Trigonal Zr4TiMoN6 from first principles

This crystal was derived from Zr4TiNbN6 (P3m1; itself made from ZrN by substitution) by replacing Nb by Mo.

How was it computed?
The geometry is from r2SCAN (our DFT code, 500 eV cutoff) under symmetry constraints. Single-point runs followed with the hybrid HSE06 (our DFT code). Values from PBEsol (our DFT code) follow a separate relaxation.

Computing times, on virtual CPUs of a shared AMD EPYC server
Method | k-points | One run
r2SCAN (our DFT code) | 13×13×2 | 78 s on 1 CPU
r2SCAN (GPAW) | 13×13×2 | not given
PBEsol (our DFT code) | 13×13×2 | 43 s on 1 CPU
r2SCAN-L (VASP) | 13×13×2 | not given
HSE06 (our DFT code) | 12×12×2 | 88 s on 6 CPUs
One run is the wall time to compute the 12-atom cell from scratch, at fixed geometry with those k-points, plus any analysis of its bands, orbitals and charges, which differs between methods.

HSE06 tends to make a metal's bands too wide and its moments too large, so a GGA is often nearer to measurement. The density of states is a broadened average over interpolated bands, and can be 20% or more from the value at the Fermi level itself.

Where are the atoms?
The crystal is trigonal (P3m1). Its primitive cell in fractional coordinates:
a, b, c = 3.188, 3.188, 15.394 Å; α, β, γ = 90°, 90°, 120°
N 0 0 0.0001
N 0.3333 0.6667 0.175
N 0.6667 0.3333 0.3479
N 0 0 0.4957
N 0.3333 0.6667 0.6543
N 0.6667 0.3333 0.8238
Ti 0.3333 0.6667 0.4287
Zr 0.6667 0.3333 0.0874
Zr 0 0 0.2604
Zr 0 0 0.7388
Zr 0.3333 0.6667 0.913
Mo 0.6667 0.3333 0.5748

What is known of its stability?
At 0 K, PBEsol finds no imaginary vibration at the zone centre, though the machine-learned potential SevenNet-0 finds it unstable, with imaginary vibration in a supercell of 48 atoms (down to 167i cm⁻¹).

What does the calculation predict?
Property | Method and value
Formation energy (eV/atom) | r2SCAN gives −1.621, PBEsol gives −1.628
Volume per atom (Å³) | r2SCAN gives 11.29, PBEsol gives 11.03
Bulk modulus (GPa) | PBEsol gives 284
Density of states within 0.4 eV of E_F (states/eV per atom) | r2SCAN gives 0.42, HSE06 gives 0.36, PBEsol gives 0.44
Shear modulus (GPa) | PBEsol gives 142
Debye temperature from elasticity (K) | PBEsol gives 653

It has no band gap in r2SCAN, and the states at the Fermi level are mainly Zr d and Mo d. It has none in HSE06 either. The machine-learned potential SevenNet-0 disagrees on the shear modulus, giving 71 GPa.